Relaxed structures: Bi4Ti3O12

In Bi4Ti3O12, every Ti atom was replaced by Ge, Zr or Sn. Each began in the structure of Bi4Ti3O12, and the atoms and the lattice relaxed within its symmetry.

Bi4Ti3O12 (I4/mmm), unstable to distortion according to a learned potential, relaxed in r2SCAN+D3(BJ) (VASP):
{"group": "I4/mmm", "cell": {"a": 3.808, "c": 32.544}, "sites": [["Bi", "4e", 0, 0, 0.2889], ["Bi", "4e", 0, 0, 0.4332], ["O", "4c", 0, 0.5, 0], ["O", "4d", 0, 0.5, 0.25], ["O", "4e", 0, 0, 0.06], ["O", "4e", 0, 0, 0.1829], ["O", "8g", 0, 0.5, 0.1158], ["Ti", "2a", 0, 0, 0], ["Ti", "4e", 0, 0, 0.1283]]}

Bi4Ti3O12 (I4/mmm), unstable to distortion according to a learned potential, relaxed in rev-vdW-DF2 (VASP):
{"group": "I4/mmm", "cell": {"a": 3.825, "c": 32.803}, "sites": [["Bi", "4e", 0, 0, 0.2891], ["Bi", "4e", 0, 0, 0.4336], ["O", "4c", 0, 0.5, 0], ["O", "4d", 0, 0.5, 0.25], ["O", "4e", 0, 0, 0.0598], ["O", "4e", 0, 0, 0.1825], ["O", "8g", 0, 0.5, 0.1157], ["Ti", "2a", 0, 0, 0], ["Ti", "4e", 0, 0, 0.128]]}

Bi4Ge3O12 (I4/mmm), unstable to distortion according to a learned potential, relaxed in rev-vdW-DF2 (VASP):
{"group": "I4/mmm", "cell": {"a": 3.728, "c": 33.207}, "sites": [["Bi", "4e", 0, 0, 0.2898], ["Bi", "4e", 0, 0, 0.4359], ["Ge", "2a", 0, 0, 0], ["Ge", "4e", 0, 0, 0.1281], ["O", "4c", 0, 0.5, 0], ["O", "4d", 0, 0.5, 0.25], ["O", "4e", 0, 0, 0.0573], ["O", "4e", 0, 0, 0.1812], ["O", "8g", 0, 0.5, 0.1134]]}

Bi4Zr3O12 (I4/mmm), unstable to distortion according to a learned potential, relaxed in rev-vdW-DF2 (VASP):
{"group": "I4/mmm", "cell": {"a": 4.006, "c": 33.975}, "sites": [["Bi", "4e", 0, 0, 0.2849], ["Bi", "4e", 0, 0, 0.4325], ["O", "4c", 0, 0.5, 0], ["O", "4d", 0, 0.5, 0.25], ["O", "4e", 0, 0, 0.0617], ["O", "4e", 0, 0, 0.1872], ["O", "8g", 0, 0.5, 0.1137], ["Zr", "2a", 0, 0, 0], ["Zr", "4e", 0, 0, 0.1295]]}

Bi4Sn3O12 (I4/mmm), unstable to distortion according to a learned potential, relaxed in rev-vdW-DF2 (VASP):
{"group": "I4/mmm", "cell": {"a": 3.951, "c": 33.958}, "sites": [["Bi", "4e", 0, 0, 0.2863], ["Bi", "4e", 0, 0, 0.4339], ["O", "4c", 0, 0.5, 0], ["O", "4d", 0, 0.5, 0.25], ["O", "4e", 0, 0, 0.0609], ["O", "4e", 0, 0, 0.1859], ["O", "8g", 0, 0.5, 0.1115], ["Sn", "2a", 0, 0, 0], ["Sn", "4e", 0, 0, 0.1279]]}

Bi4Sn3O12 (I4/mmm), held on the lattice of Bi4Ti3O12, relaxed in r2SCAN+D3(BJ) (VASP):
{"group": "I4/mmm", "cell": {"a": 3.808, "c": 32.542}, "sites": [["Bi", "4e", 0, 0, 0.2874], ["Bi", "4e", 0, 0, 0.4329], ["O", "4c", 0, 0.5, 0], ["O", "4d", 0, 0.5, 0.25], ["O", "4e", 0, 0, 0.0624], ["O", "4e", 0, 0, 0.1906], ["O", "8g", 0, 0.5, 0.1144], ["Sn", "2a", 0, 0, 0], ["Sn", "4e", 0, 0, 0.1317]]}

Bi4Sn3O12 (I4/mmm), held on the lattice of Bi4Ti3O12, relaxed in rev-vdW-DF2 (VASP):
{"group": "I4/mmm", "cell": {"a": 3.825, "c": 32.805}, "sites": [["Bi", "4e", 0, 0, 0.2876], ["Bi", "4e", 0, 0, 0.4333], ["O", "4c", 0, 0.5, 0], ["O", "4d", 0, 0.5, 0.25], ["O", "4e", 0, 0, 0.0622], ["O", "4e", 0, 0, 0.1908], ["O", "8g", 0, 0.5, 0.114], ["Sn", "2a", 0, 0, 0], ["Sn", "4e", 0, 0, 0.1319]]}
